Relaxed structures: Cu4Zn2Si2Se5S3

Shear strain was applied to Cu4Zn2Si2Se5S3 between [001] and [100]. The strain is the decrease of the right angle between them, in hundredths of a radian. Indices refer to the conventional cell of the ordered crystal (P1). Only the atoms relaxed in the strained cells.

Cu4Zn2Si2Se5S3 (P1), relaxed in r2SCAN (our DFT code):
16
Lattice="-7.5843 0.0007 0.0008 0.0205 0.0072 -6.6597 0.0111 -6.2967 -0.0004" pbc="T T T"
Se -1.951 -3.94 -5.581
Cu -5.567 -6.168 -5.464
S -5.569 -3.904 -5.528
Cu -1.971 -0.031 -5.464
Si -3.823 -3.139 -4.497
S -3.804 -0.977 -4.545
Zn -7.512 -3.219 -4.301
Se -7.545 -0.755 -4.345
Zn -3.797 -0.07 -2.406
Se -3.815 -3.914 -2.346
Si -7.559 -6.284 -2.196
S -7.542 -4.122 -2.149
Cu -1.8 -3.192 -1.234
Se -5.747 -0.793 -1.062
Se -1.829 -0.804 -1.105
Cu -5.766 -3.206 -1.048

Cu4Zn2Si2Se5S3 (P1), relaxed in SG4 (VASP):
16
Lattice="-7.5403 0.0002 -0.0001 0.0197 0.0081 -6.5983 0.0106 -6.2524 0.0006" pbc="T T T"
S -5.546 -3.879 -5.49
Se -1.931 -3.917 -5.545
Cu -5.535 -6.116 -5.401
Cu -1.96 -0.029 -5.402
Si -3.802 -3.12 -4.457
S -3.785 -0.96 -4.52
Zn -7.467 -3.201 -4.257
Se -7.5 -0.75 -4.329
Zn -3.779 -0.073 -2.394
Se -3.797 -3.885 -2.302
Si -7.517 -6.243 -2.175
S -7.494 -4.083 -2.118
Cu -1.789 -3.169 -1.236
Se -1.83 -0.804 -1.08
Cu -5.732 -3.179 -1.042
Se -5.706 -0.793 -1.035

Cu4Zn2Si2Se5S3 (P1), +2.25% shear strain between [001] and [100], relaxed in r2SCAN (our DFT code):
16
Lattice="-7.5851 -0.0848 0.0009 0.0207 0.0074 -6.6601 -0.0595 -6.2969 -0.0004" pbc="T T T"
Se -1.987 -3.968 -5.583
Cu -5.646 -6.224 -5.463
S -5.606 -3.961 -5.528
Cu -1.982 -0.061 -5.463
Si -3.86 -3.182 -4.498
S -3.811 -1.02 -4.544
Zn -7.556 -3.304 -4.302
Se -7.547 -0.84 -4.345
Zn -3.806 -0.114 -2.405
Se -3.853 -3.957 -2.347
Si -7.632 -6.369 -2.196
S -7.585 -4.208 -2.149
Cu -1.847 -3.207 -1.234
Cu -5.812 -3.276 -1.05
Se -5.748 -0.862 -1.059
Se -1.829 -0.819 -1.107

Cu4Zn2Si2Se5S3 (P1), +2.25% shear strain between [001] and [100], relaxed in PBEsol (our DFT code):
16
Lattice="-7.5502 -0.085 0 0.0199 0.0077 -6.5989 -0.0599 -6.253 0" pbc="T T T"
S -5.592 -3.944 -5.491
Se -1.968 -3.949 -5.544
Cu -5.623 -6.181 -5.408
Cu -1.973 -0.062 -5.408
Si -3.843 -3.161 -4.457
S -3.795 -0.992 -4.516
Zn -7.518 -3.283 -4.264
Se -7.512 -0.833 -4.333
Zn -3.792 -0.113 -2.384
Se -3.837 -3.927 -2.299
Si -7.599 -6.326 -2.176
S -7.547 -4.158 -2.119
Cu -1.838 -3.189 -1.227
Se -1.834 -0.824 -1.084
Cu -5.784 -3.255 -1.043
Se -5.714 -0.866 -1.035

Cu4Zn2Si2Se5S3 (P1), +2.25% shear strain between [001] and [100], relaxed in SG4 (VASP):
16
Lattice="-7.5403 -0.0847 0.0001 0.0199 0.0084 -6.5982 -0.0596 -6.2521 0.0006" pbc="T T T"
S -5.581 -3.935 -5.488
Se -1.966 -3.944 -5.547
Cu -5.615 -6.171 -5.401
Cu -1.971 -0.058 -5.402
Si -3.838 -3.163 -4.457
S -3.791 -1.003 -4.518
Zn -7.51 -3.285 -4.257
Se -7.501 -0.834 -4.329
Zn -3.789 -0.116 -2.392
Se -3.832 -3.927 -2.303
Si -7.589 -6.328 -2.174
S -7.534 -4.168 -2.118
Cu -1.834 -3.184 -1.235
Se -1.831 -0.819 -1.082
Cu -5.776 -3.25 -1.044
Se -5.707 -0.862 -1.032

Cu4Zn2Si2Se5S3 (P1), +4.5% shear strain between [001] and [100], relaxed in r2SCAN (our DFT code):
16
Lattice="-7.5851 -0.1703 0.0009 0.0208 0.0076 -6.6601 -0.1302 -6.2968 -0.0004" pbc="T T T"
Se -2.024 -3.996 -5.587
Cu -5.725 -6.279 -5.462
S -5.642 -4.018 -5.529
Cu -1.993 -0.091 -5.461
Si -3.896 -3.225 -4.5
S -3.817 -1.063 -4.541
Zn -7.598 -3.389 -4.304
Se -7.548 -0.924 -4.343
Se -3.891 -4 -2.35
Zn -3.813 -0.158 -2.402
Si -7.703 -6.454 -2.194
S -7.628 -4.292 -2.151
Cu -1.895 -3.222 -1.234
Cu -5.857 -3.348 -1.053
Se -5.749 -0.932 -1.055
Se -1.828 -0.835 -1.107

Cu4Zn2Si2Se5S3 (P1), +4.5% shear strain between [001] and [100], relaxed in PBEsol (our DFT code):
16
Lattice="-7.5502 -0.17 0 0.02 0.0079 -6.5989 -0.1303 -6.2529 0" pbc="T T T"
S -5.628 -4 -5.493
Se -2.005 -3.977 -5.549
Cu -5.703 -6.236 -5.407
Cu -1.983 -0.092 -5.405
Si -3.88 -3.203 -4.46
S -3.8 -1.034 -4.513
Zn -7.562 -3.368 -4.267
Se -7.512 -0.917 -4.331
Zn -3.8 -0.158 -2.38
Se -3.873 -3.97 -2.302
Si -7.67 -6.41 -2.174
S -7.588 -4.242 -2.122
Cu -1.885 -3.204 -1.229
Se -1.833 -0.84 -1.082
Cu -5.828 -3.325 -1.047
Se -5.715 -0.935 -1.03

Cu4Zn2Si2Se5S3 (P1), +4.5% shear strain between [001] and [100], relaxed in SG4 (VASP):
16
Lattice="-7.5403 -0.1696 0.0001 0.02 0.0086 -6.5982 -0.1298 -6.252 0.0006" pbc="T T T"
Se -2.002 -3.972 -5.551
S -5.617 -3.992 -5.49
Cu -5.696 -6.226 -5.399
Cu -1.982 -0.087 -5.399
Si -3.874 -3.205 -4.46
S -3.797 -1.045 -4.516
Zn -7.553 -3.37 -4.26
Se -7.501 -0.918 -4.326
Zn -3.798 -0.16 -2.389
Se -3.869 -3.97 -2.306
Si -7.66 -6.411 -2.173
S -7.575 -4.252 -2.12
Cu -1.881 -3.199 -1.236
Se -1.83 -0.835 -1.082
Cu -5.82 -3.32 -1.048
Se -5.708 -0.931 -1.027

Cu4Zn2Si2Se5S3 (P1), +6.75% shear strain between [001] and [100], relaxed in r2SCAN (our DFT code):
16
Lattice="-7.5851 -0.2559 0.0009 0.0209 0.0078 -6.6601 -0.2009 -6.2966 -0.0003" pbc="T T T"
Se -2.06 -4.023 -5.592
Cu -5.805 -6.335 -5.46
S -5.678 -4.074 -5.531
Cu -2.003 -0.122 -5.458
Si -3.933 -3.268 -4.503
S -3.824 -1.105 -4.537
Zn -7.642 -3.476 -4.308
Se -7.548 -1.009 -4.34
Se -3.928 -4.043 -2.354
Zn -3.821 -0.202 -2.397
Si -7.774 -6.538 -2.192
S -7.67 -4.377 -2.155
Cu -1.944 -3.238 -1.236
Cu -5.901 -3.419 -1.058
Se -1.827 -0.851 -1.105
Se -5.749 -1 -1.049

Cu4Zn2Si2Se5S3 (P1), +6.75% shear strain between [001] and [100], relaxed in PBEsol (our DFT code):
16
Lattice="-7.5502 -0.2549 0 0.02 0.0081 -6.5989 -0.2006 -6.2528 0" pbc="T T T"
Se -2.042 -4.004 -5.555
S -5.664 -4.057 -5.496
Cu -5.782 -6.292 -5.404
Cu -1.993 -0.122 -5.401
Si -3.917 -3.245 -4.464
S -3.806 -1.075 -4.508
Zn -7.605 -3.454 -4.272
Se -7.512 -1.001 -4.327
Zn -3.808 -0.202 -2.375
Se -3.91 -4.013 -2.307
Si -7.742 -6.493 -2.171
S -7.628 -4.325 -2.126
Cu -1.932 -3.219 -1.232
Cu -5.872 -3.395 -1.052
Se -1.832 -0.856 -1.08
Se -5.717 -1.003 -1.024

Cu4Zn2Si2Se5S3 (P1), +6.75% shear strain between [001] and [100], relaxed in SG4 (VASP):
16
Lattice="-7.5403 -0.2545 0.0001 0.02 0.0089 -6.5982 -0.2001 -6.2518 0.0006" pbc="T T T"
Se -2.038 -4 -5.557
S -5.651 -4.047 -5.493
Cu -5.776 -6.281 -5.396
Cu -1.992 -0.117 -5.395
Si -3.91 -3.247 -4.463
S -3.803 -1.087 -4.511
Zn -7.596 -3.456 -4.265
Se -7.501 -1.002 -4.322
Zn -3.806 -0.206 -2.383
Se -3.906 -4.014 -2.311
Si -7.731 -6.494 -2.169
S -7.617 -4.335 -2.124
Cu -1.93 -3.214 -1.238
Cu -5.865 -3.39 -1.053
Se -1.829 -0.85 -1.079
Se -5.709 -1 -1.02
